Relaxed structures: InSe

A uniaxial stress strained InSe along [11-20]. Positive strain is tensile. The atoms and the rest of the lattice relaxed, so that the only stress is the imposed one.

InSe (P-6m2), relaxed in LDA (VASP):
{"group": "P-6m2", "cell": {"a": 3.978, "c": 16.28}, "sites": [["In", "2g", 0, 0, 0.0843], ["In", "2h", "1/3", "2/3", 0.4157], ["Se", "2g", 0, 0, 0.3377], ["Se", "2i", "2/3", "1/3", 0.1624]]}

InSe (P-6m2), +0.5% uniaxial strain along [11-20], relaxed in r2SCAN+D3(BJ) (our DFT code):
{"group": "Amm2", "cell": {"a": 16.851, "b": 4.043, "c": 6.957}, "sites": [["In", "4c", 0.0827, 0, 0.999], ["In", "4c", 0.4173, 0, 0.3351], ["Se", "4c", 0.1573, 0, 0.6649], ["Se", "4c", 0.3427, 0, 0.001]]}

InSe (P-6m2), +0.5% uniaxial strain along [11-20], relaxed in rVV10 (our DFT code):
{"group": "Amm2", "cell": {"a": 16.663, "b": 4.141, "c": 7.126}, "sites": [["In", "4c", 0.0851, 0, 0.9998], ["In", "4c", 0.4149, 0, 0.3344], ["Se", "4c", 0.1617, 0, 0.6656], ["Se", "4c", 0.3384, 0, 0.0003]]}

InSe (P-6m2), +0.5% uniaxial strain along [11-20], relaxed in LDA (VASP):
{"group": "Amm2", "cell": {"a": 16.256, "b": 3.998, "c": 6.88}, "sites": [["In", "4c", 0.0844, 0, 0.9995], ["In", "4c", 0.4156, 0, 0.3346], ["Se", "4c", 0.1624, 0, 0.6654], ["Se", "4c", 0.3377, 0, 0.0005]]}

InSe (P-6m2), +0.5% uniaxial strain along [11-20], relaxed in r2SCAN+rVV10 (our DFT code):
{"group": "Amm2", "cell": {"a": 16.815, "b": 4.039, "c": 6.951}, "sites": [["In", "4c", 0.0828, 0, 0.9993], ["In", "4c", 0.4172, 0, 0.3349], ["Se", "4c", 0.158, 0, 0.6651], ["Se", "4c", 0.3421, 0, 0.0007]]}

InSe (P-6m2), +0.5% uniaxial strain along [11-20], relaxed in HSE06+D3 (VASP):
{"group": "Amm2", "cell": {"a": 17.098, "b": 4.049, "c": 6.968}, "sites": [["In", "4c", 0.0816, 0, 0.9977], ["In", "4c", 0.4184, 0, 0.3364], ["Se", "4c", 0.1543, 0, 0.6637], ["Se", "4c", 0.3457, 0, 0.0022]]}

InSe (P-6m2), +1% uniaxial strain along [11-20], relaxed in r2SCAN+D3(BJ) (our DFT code):
{"group": "Amm2", "cell": {"a": 16.828, "b": 4.063, "c": 6.947}, "sites": [["In", "4c", 0.0828, 0, 0.9984], ["In", "4c", 0.4172, 0, 0.3366], ["Se", "4c", 0.1573, 0, 0.6634], ["Se", "4c", 0.3427, 0, 0.0016]]}

InSe (P-6m2), +1% uniaxial strain along [11-20], relaxed in rVV10 (our DFT code):
{"group": "Amm2", "cell": {"a": 16.64, "b": 4.161, "c": 7.115}, "sites": [["In", "4c", 0.0853, 0, 0.9995], ["In", "4c", 0.4147, 0, 0.3354], ["Se", "4c", 0.1617, 0, 0.6646], ["Se", "4c", 0.3384, 0, 0.0005]]}

InSe (P-6m2), +1% uniaxial strain along [11-20], relaxed in LDA (VASP):
{"group": "Amm2", "cell": {"a": 16.229, "b": 4.018, "c": 6.869}, "sites": [["In", "4c", 0.0846, 0, 0.9985], ["In", "4c", 0.4154, 0, 0.3365], ["Se", "4c", 0.1624, 0, 0.6635], ["Se", "4c", 0.3376, 0, 0.0015]]}

InSe (P-6m2), +1% uniaxial strain along [11-20], relaxed in r2SCAN+rVV10 (our DFT code):
{"group": "Amm2", "cell": {"a": 16.791, "b": 4.059, "c": 6.94}, "sites": [["In", "4c", 0.083, 0, 0.9986], ["In", "4c", 0.417, 0, 0.3364], ["Se", "4c", 0.158, 0, 0.6636], ["Se", "4c", 0.3421, 0, 0.0015]]}

InSe (P-6m2), +1% uniaxial strain along [11-20], relaxed in HSE06+D3 (VASP):
{"group": "Amm2", "cell": {"a": 17.066, "b": 4.069, "c": 6.958}, "sites": [["In", "4c", 0.0817, 0, 0.997], ["In", "4c", 0.4183, 0, 0.3378], ["Se", "4c", 0.1544, 0, 0.6622], ["Se", "4c", 0.3457, 0, 0.0029]]}

InSe (P-6m2), +1.5% uniaxial strain along [11-20], relaxed in r2SCAN+D3(BJ) (our DFT code):
{"group": "Amm2", "cell": {"a": 16.803, "b": 4.083, "c": 6.936}, "sites": [["In", "4c", 0.0829, 0, 0.9956], ["In", "4c", 0.4171, 0, 0.3402], ["Se", "4c", 0.1574, 0, 0.6598], ["Se", "4c", 0.3427, 0, 0.0044]]}

InSe (P-6m2), +1.5% uniaxial strain along [11-20], relaxed in rVV10 (our DFT code):
{"group": "Amm2", "cell": {"a": 16.613, "b": 4.182, "c": 7.102}, "sites": [["In", "4c", 0.0854, 0, 0.996], ["In", "4c", 0.4146, 0, 0.3397], ["Se", "4c", 0.1618, 0, 0.6603], ["Se", "4c", 0.3383, 0, 0.0039]]}

InSe (P-6m2), +1.5% uniaxial strain along [11-20], relaxed in LDA (VASP):
{"group": "Amm2", "cell": {"a": 16.207, "b": 4.038, "c": 6.859}, "sites": [["In", "4c", 0.0847, 0, 0.9974], ["In", "4c", 0.4153, 0, 0.3385], ["Se", "4c", 0.1624, 0, 0.6615], ["Se", "4c", 0.3377, 0, 0.0026]]}

InSe (P-6m2), +1.5% uniaxial strain along [11-20], relaxed in vdW-DF3-opt2 (Quantum ESPRESSO):
{"group": "Amm2", "cell": {"a": 16.621, "b": 4.109, "c": 6.985}, "sites": [["In", "4c", 0.0842, 0, 0.9974], ["In", "4c", 0.4158, 0, 0.3383], ["Se", "4c", 0.1608, 0, 0.6617], ["Se", "4c", 0.3393, 0, 0.0026]]}

InSe (P-6m2), +1.5% uniaxial strain along [11-20], relaxed in r2SCAN+rVV10 (our DFT code):
{"group": "Amm2", "cell": {"a": 16.767, "b": 4.08, "c": 6.929}, "sites": [["In", "4c", 0.0831, 0, 0.9968], ["In", "4c", 0.4169, 0, 0.339], ["Se", "4c", 0.158, 0, 0.661], ["Se", "4c", 0.3421, 0, 0.0031]]}

InSe (P-6m2), +1.5% uniaxial strain along [11-20], relaxed in HSE06+D3 (VASP):
{"group": "Amm2", "cell": {"a": 17.045, "b": 4.089, "c": 6.949}, "sites": [["In", "4c", 0.0819, 0, 0.9953], ["In", "4c", 0.4181, 0, 0.3403], ["Se", "4c", 0.1544, 0, 0.6597], ["Se", "4c", 0.3457, 0, 0.0047]]}

InSe (P-6m2), +1.5% uniaxial strain along [11-20], other dimensions held, relaxed in r2SCAN+D3(BJ) (our DFT code):
{"group": "Amm2", "cell": {"a": 16.872, "b": 4.083, "c": 6.968}, "sites": [["In", "4c", 0.0827, 0, 0.998], ["In", "4c", 0.4173, 0, 0.3372], ["Se", "4c", 0.1566, 0, 0.6628], ["Se", "4c", 0.3434, 0, 0.002]]}

InSe (P-6m2), +1.5% uniaxial strain along [11-20], other dimensions held, relaxed in rVV10 (our DFT code):
{"group": "Amm2", "cell": {"a": 16.686, "b": 4.182, "c": 7.136}, "sites": [["In", "4c", 0.0852, 0, 0.9981], ["In", "4c", 0.4148, 0, 0.3371], ["Se", "4c", 0.1611, 0, 0.6629], ["Se", "4c", 0.339, 0, 0.002]]}

InSe (P-6m2), +1.5% uniaxial strain along [11-20], other dimensions held, relaxed in LDA (VASP):
{"group": "Amm2", "cell": {"a": 16.281, "b": 4.038, "c": 6.89}, "sites": [["In", "4c", 0.0845, 0, 0.9978], ["In", "4c", 0.4156, 0, 0.3374], ["Se", "4c", 0.1616, 0, 0.6626], ["Se", "4c", 0.3384, 0, 0.0022]]}

InSe (P-6m2), +1.5% uniaxial strain along [11-20], other dimensions held, relaxed in r2SCAN+rVV10 (our DFT code):
{"group": "Amm2", "cell": {"a": 16.835, "b": 4.08, "c": 6.962}, "sites": [["In", "4c", 0.0829, 0, 0.9981], ["In", "4c", 0.4171, 0, 0.3371], ["Se", "4c", 0.1572, 0, 0.6629], ["Se", "4c", 0.3428, 0, 0.0019]]}

InSe (P-6m2), +1.5% uniaxial strain along [11-20], other dimensions held, relaxed in HSE06+D3 (VASP):
{"group": "Amm2", "cell": {"a": 17.123, "b": 4.089, "c": 6.978}, "sites": [["In", "4c", 0.0815, 0, 0.9975], ["In", "4c", 0.4184, 0, 0.3376], ["Se", "4c", 0.1535, 0, 0.6624], ["Se", "4c", 0.3465, 0, 0.0025]]}
